Relaxed structures: BaPtIrGe2

One point defect at a time was put into BaPtIrGe2: Ge vacancy; Ba vacancy. The perfect cell has 25 atoms. Its lattice was held, and the atoms relaxed.

A neutral Ge vacancy in BaPtIrGe2 (I-4m2), 25-atom cell, relaxed in r2SCAN:
24
Lattice="6.1485 -2.0495 6.5431 2.0495 6.1485 6.5431 -6.1485 2.0495 6.5431" pbc="T T T"
Ir 2.05 0 3.301
Pt -0.015 2.218 3.406
Ge -0.031 0.077 4.6
Ba -2.054 2.035 6.525
Ba 2.089 2.034 6.562
Ge 0 4.099 8.344
Ge 4.14 0.005 8.484
Ge -4.157 4.082 8.483
Ge 4.157 4.116 8.483
Pt 2.05 0 9.801
Ir 0.038 2.062 9.786
Ir 4.152 2.067 9.802
Pt -2.037 4.047 9.761
Pt 2.037 4.151 9.761
Ir -0.038 6.136 9.786
Ge -2.018 1.972 11.143
Ge 2.114 2.085 11.134
Ge -2.114 6.113 11.134
Ba 0 4.099 13.047
Ba 0.005 0.015 13.068
Ba 4.06 4.115 13.106
Ge 2.009 6.144 15.027
Ir 1.997 4.082 16.345
Pt 0.015 5.98 16.492

A neutral Ge vacancy in BaPtIrGe2 (I-4m2), 25-atom cell, relaxed in PBEsol:
24
Lattice="6.114 -2.038 6.3607 2.038 6.114 6.3607 -6.114 2.038 6.3607" pbc="T T T"
Ir 2.038 0 3.214
Pt -0.014 2.205 3.309
Ge -0.028 0.074 4.525
Ba -2.032 2.033 6.34
Ba 2.064 2.032 6.376
Ge 0 4.076 8.068
Ge 4.111 -0.004 8.198
Ge -4.129 4.054 8.195
Ge 4.129 4.098 8.195
Pt 2.038 0 9.534
Ir 0.036 2.052 9.525
Ir 4.133 2.053 9.523
Pt -2.027 4.028 9.496
Pt 2.027 4.124 9.496
Ir -0.036 6.1 9.525
Ge -2.01 1.964 10.886
Ge 2.104 2.071 10.877
Ge -2.104 6.081 10.877
Ba -0.006 0.005 12.701
Ba 0 4.076 12.69
Ba 4.05 4.082 12.737
Ge 2.003 6.118 14.559
Ir 1.981 4.061 15.883
Pt 0.014 5.948 16.03

A neutral Ba vacancy in BaPtIrGe2 (I-4m2), 25-atom cell, relaxed in r2SCAN:
{"group": "I-4", "cell": {"a": 9.166, "c": 13.086}, "sites": [["Ba", "8g", 0.1147, 0.6931, 0.4996], ["Ge", "4e", 0, 0, 0.3595], ["Ge", "8g", 0.0977, 0.7036, 0.8552], ["Ge", "8g", 0.0989, 0.7038, 0.1453], ["Ir", "2c", 0, 0.5, 0.25], ["Ir", "8g", 0.1, 0.2002, 0.7468], ["Pt", "2d", 0, 0.5, 0.75], ["Pt", "8g", 0.0997, 0.1993, 0.2528]]}

A neutral Ba vacancy in BaPtIrGe2 (I-4m2), 25-atom cell, relaxed in PBEsol:
{"group": "I-4", "cell": {"a": 9.114, "c": 12.721}, "sites": [["Ba", "8g", 0.1104, 0.6934, 0.5004], ["Ge", "4e", 0, 0, 0.3643], ["Ge", "8g", 0.0975, 0.7046, 0.1406], ["Ge", "8g", 0.0987, 0.7049, 0.8588], ["Ir", "2d", 0, 0.5, 0.75], ["Ir", "8g", 0.0999, 0.2002, 0.2538], ["Pt", "2c", 0, 0.5, 0.25], ["Pt", "8g", 0.0996, 0.1993, 0.7466]]}
